Tetragonal Cs2SnCl4IBr from first principles

This crystal was modelled from Cs2GeCl4Br2 (I4/mmm) by replacing Ge by Sn, then replacing 50% of the Br by I in an ordered pattern.

HSE06: hybrid DFT (our DFT code), gave the structure
r2SCAN: meta-GGA DFT (our DFT code), relaxed for itself
PET-OMAD-S: machine-learned potential, relaxed for itself

Computing times, on virtual CPUs of a shared AMD EPYC server
Method | k-points | One run
HSE06 (our DFT code) | 4×4×4 | 91 s on 2 CPUs
HSE06 (VASP) | 2×2×2 | not given
r2SCAN (our DFT code) | 4×4×4 | 51 s on 1 CPU
LAK (VASP) | 4×4×4 | not given
TM (VASP) | 4×4×4 | not given
SCAN0 (VASP) | 2×2×2 | not given
PET-OMAD-S | n/a | under 1 s on 1 CPU
One run is the wall time to compute the 9-atom cell from scratch, at fixed geometry with those k-points, plus any analysis of its bands, orbitals and charges, which differs between methods. Semilocal runs correct the energies, forces and stresses of HSE06 (VASP) and SCAN0 (VASP) for a coarse k-mesh, and a single run's time leaves them out.

Spin-orbit coupling is left out of the properties listed below, though the crystal holds I. The formation energy's elemental references include the Br2 molecule and the I2 molecule.

The crystal is tetragonal (I4mm). Its primitive cell in extended XYZ format, in Å:
9
Lattice="-3.9603 3.9603 5.3181 3.9603 -3.9603 5.3181 3.9603 3.9603 -5.3181" pbc="T T T"
Cl 1.741 1.741 -0.023
Cl 2.219 2.219 5.295
Cl 2.219 -2.219 5.295
Cl -2.219 2.219 5.295
Sn 0 0 10.615
I 0 0 2.8
Br 0 0 8.016
Cs 0 3.96 2.626
Cs 3.96 0 2.626

Property | HSE06 | r2SCAN | PET-OMAD-S
Band gap (eV) | 2.82 | 1.93 | n/a
Formation energy (eV/atom) | −1.505 | −1.656 | −1.460
Volume per atom (Å³) | 37.07 | 35.44 | 33.78
Bulk modulus (GPa) | n/a | n/a | 11

In HSE06 the gap is direct; the valence edge is mainly I p and Cl p; the conduction edge is mainly Sn s and Cl p. Local-orbital LDA in the program SIESTA disagrees on the band gap, giving 0.74 eV. SCAN0 typically makes a semiconductor's gap 0.7 eV too wide. The hybrid SCAN0 in the program VASP disagrees on the band gap, giving 3.64 eV.

At 0 K, HSE06 finds no imaginary vibration at the zone centre, though PBEsol in the program VASP finds a vibration that is very soft or unstable.